Relaxed structures: Be2Cr

Biaxial strain was applied to Be2Cr in the (10-10) plane. Positive strain is tensile. The atoms and the rest of the lattice relaxed, so that the only stress is the imposed one.

Be2Cr (P63/mmc), -0.8% biaxial strain in the (10-10) plane, relaxed in PBE (GPAW) (doubtful):
{"group": "Cmcm", "cell": {"a": 4.179, "b": 7.32, "c": 6.851}, "sites": [["Be", "4a", 0, 0, 0], ["Be", "4c", 0, 0.1705, 0.25], ["Be", "8g", 0.2445, 0.4151, 0.25], ["Cr", "8f", 0, 0.3326, 0.5623]]}

Be2Cr (P63/mmc), -1.6% biaxial strain in the (10-10) plane, relaxed in PBE (GPAW) (doubtful):
{"group": "Cmcm", "cell": {"a": 4.145, "b": 7.344, "c": 6.796}, "sites": [["Be", "4a", 0, 0, 0], ["Be", "4c", 0, 0.1708, 0.25], ["Be", "8g", 0.2443, 0.4153, 0.25], ["Cr", "8f", 0, 0.3319, 0.5627]]}

Be2Cr (P63/mmc), -2.4% biaxial strain in the (10-10) plane, relaxed in PBE (GPAW) (doubtful):
{"group": "Cmcm", "cell": {"a": 4.111, "b": 7.368, "c": 6.741}, "sites": [["Be", "4a", 0, 0, 0], ["Be", "4c", 0, 0.171, 0.25], ["Be", "8g", 0.2442, 0.4155, 0.25], ["Cr", "8f", 0, 0.3313, 0.563]]}

Be2Cr (P63/mmc), -2.4% biaxial strain in the (10-10) plane, other dimensions held, relaxed in PBE (GPAW) (doubtful):
{"group": "Cmcm", "cell": {"a": 4.111, "b": 7.296, "c": 6.741}, "sites": [["Be", "4a", 0, 0, 0], ["Be", "4c", 0, 0.1708, 0.25], ["Be", "8g", 0.2444, 0.4153, 0.25], ["Cr", "8f", 0, 0.3319, 0.5628]]}
